Relaxed structures: RbSbS2

One point defect at a time was put into RbSbS2: Rb vacancy (site 1 of 2); Sb interstitial. The perfect cell has 32 atoms. Its lattice was held, and the atoms relaxed.

RbSbS2 (P-1), relaxed in PBEsol:
{"group": "P-1", "cell": {"a": 6.504, "b": 6.506, "c": 11.976, "alpha": 100.07, "beta": 90.08, "gamma": 90.14}, "sites": [["Rb", "2i", 0.2338, 0.5267, 0.3842], ["Rb", "2i", 0.2343, 0.9719, 0.1152], ["S", "2i", 0.2764, 0.0812, 0.8488], ["S", "2i", 0.2768, 0.4179, 0.6506], ["S", "2i", 0.334, 0.4721, 0.1134], ["S", "2i", 0.3344, 0.0272, 0.3863], ["Sb", "2i", 0.2971, 0.0371, 0.6193], ["Sb", "2i", 0.2974, 0.4622, 0.8801]]}

A neutral Rb vacancy (site 1 of 2) in RbSbS2 (P-1), 32-atom cell, spin-polarized, relaxed in r2SCAN:
31
Lattice="5.7119 7.308 0.9217 7.3769 -5.7217 -0.5503 -4.1625 0.8515 -11.9169" pbc="T T T"
Sb -0.437 -1.837 -11.745
Sb 6.155 -1.077 -11.566
S 2.905 5.232 -11.288
Rb 3.017 1.944 -11.186
S -0.329 2.383 -11.144
S 6.121 3.198 -10.918
Rb 2.297 -1.521 -8.959
S 5.672 -1.699 -8.934
Sb -1.039 1.708 -8.678
Sb 5.529 2.538 -8.334
Rb 1.496 5.247 -8.303
S 1.363 1.776 -8.064
S 4.814 4.842 -8.095
S 7.918 2.575 -7.859
S 2.108 -2.569 -5.774
S -1.343 1.293 -5.835
Rb 5.175 -1.343 -5.62
S 5.289 2.025 -5.603
Sb 0.938 1.866 -5.423
Sb 7.685 2.353 -5.245
S 1.172 4.209 -5.125
Rb 4.484 5.13 -4.852
S 0.822 1.479 -2.827
Sb 8.2 -1.849 -2.72
S 3.991 -2.29 -2.505
Rb 4.133 1.124 -2.493
S 7.32 2.151 -2.355
Rb 10.718 1.95 -2.218
Sb 7.333 4.54 -2.007
S 3.183 4.243 -1.823
S 7.961 -2.308 -0.18

A neutral Rb vacancy (site 1 of 2) in RbSbS2 (P-1), 32-atom cell, spin-polarized, relaxed in PBEsol:
31
Lattice="5.6387 7.194 0.9373 7.2715 -5.63 -0.5114 -4.1574 0.8426 -11.854" pbc="T T T"
Sb -0.603 -1.742 -11.689
Sb 6.106 -1.104 -11.439
Rb 2.909 1.884 -11.125
S -0.39 2.228 -11.087
S 5.968 3.196 -10.789
Rb 2.255 -1.537 -8.898
S 5.571 -1.689 -8.832
Sb -0.974 1.623 -8.537
Sb 5.287 2.562 -8.272
Rb 1.422 5.154 -8.246
S 1.431 1.778 -8.034
S 4.689 4.906 -8.014
S 7.674 2.487 -7.787
S -1.207 1.295 -5.775
S 2.078 -2.67 -5.716
Rb 5.072 -1.362 -5.572
S 8.406 -1.278 -5.559
S 5.017 1.971 -5.538
Sb 1.069 1.96 -5.343
Sb 7.427 2.146 -5.203
Rb 4.424 5.091 -4.811
S 0.781 1.601 -2.764
Sb 8.162 -1.649 -2.645
S 3.862 -2.268 -2.512
Rb 4.002 1.102 -2.433
S 7.242 1.937 -2.371
Rb 10.636 1.952 -2.108
Sb 7.172 4.351 -2.049
S 3.275 4.232 -1.783
S 7.891 -2.2 -0.124
S 6.843 4.254 0.602

A neutral Sb interstitial in RbSbS2 (P-1), 32-atom cell, relaxed in r2SCAN:
33
Lattice="5.7119 7.308 0.9217 7.3769 -5.7217 -0.5503 -4.1625 0.8515 -11.9169" pbc="T T T"
S 3.717 -1.095 -11.961
Rb 3.677 -4.327 -11.904
Sb -0.497 -1.575 -11.709
Sb 6.085 -1.085 -11.523
Rb 2.776 2.108 -11.391
S -0.539 2.329 -11.232
S 2.833 5.536 -11.176
S 5.948 3.412 -11.056
S 5.707 -1.883 -8.797
Rb 2.377 -1.496 -8.821
Sb 5.228 2.613 -8.648
Sb -0.868 1.56 -8.514
S 7.649 2.419 -8.196
Rb 1.463 4.957 -8.173
S 1.537 1.695 -8.131
S 4.81 4.912 -8.098
Sb 7.139 1.173 -6.018
S 4.82 1.743 -5.943
S -1.029 0.971 -5.846
S 2.097 -1.909 -5.503
Rb 5.389 -1.764 -5.506
Sb 1.342 1.327 -5.386
S 1.459 3.799 -5.003
Rb 4.586 4.853 -4.816
Sb 8.517 2.994 -4.407
Sb 8.298 -1.856 -3.001
Rb 4.112 1.247 -2.638
S 0.856 1.383 -2.63
S 7.085 2.716 -2.457
S 3.939 -2.069 -2.423
Rb 10.907 1.865 -2.162
Sb 7.257 5.234 -1.95
S 3.219 4.283 -1.742

A neutral Sb interstitial in RbSbS2 (P-1), 32-atom cell, relaxed in PBEsol:
33
Lattice="5.6387 7.194 0.9373 7.2715 -5.63 -0.5114 -4.1574 0.8426 -11.854" pbc="T T T"
S 3.624 -1.091 -11.862
Rb 3.566 -4.267 -11.808
Sb -0.547 -1.525 -11.626
Sb 6 -1.124 -11.41
Rb 2.725 2.079 -11.336
S -0.559 2.183 -11.18
S 2.703 5.438 -11.089
S 5.841 3.349 -10.924
Rb 2.303 -1.524 -8.763
S 5.579 -1.895 -8.737
Sb 5.024 2.587 -8.513
Sb -0.847 1.456 -8.45
S 1.565 1.642 -8.088
S 7.465 2.332 -8.13
Rb 1.389 4.85 -8.097
S 4.685 4.921 -8.008
Sb 6.995 1.185 -5.925
S 4.645 1.748 -5.885
S -1.044 0.959 -5.808
Rb 5.307 -1.717 -5.468
S 2.032 -1.703 -5.444
Sb 1.349 1.301 -5.348
S 1.406 3.798 -4.948
Rb 4.507 4.8 -4.756
Sb 8.385 3.067 -4.392
Sb 8.175 -1.837 -2.9
Rb 4.066 1.232 -2.594
S 0.855 1.276 -2.623
S 3.887 -2.032 -2.404
S 6.995 2.677 -2.437
Rb 10.676 1.885 -2.109
Sb 7.12 5.207 -1.873
S 3.212 4.223 -1.713
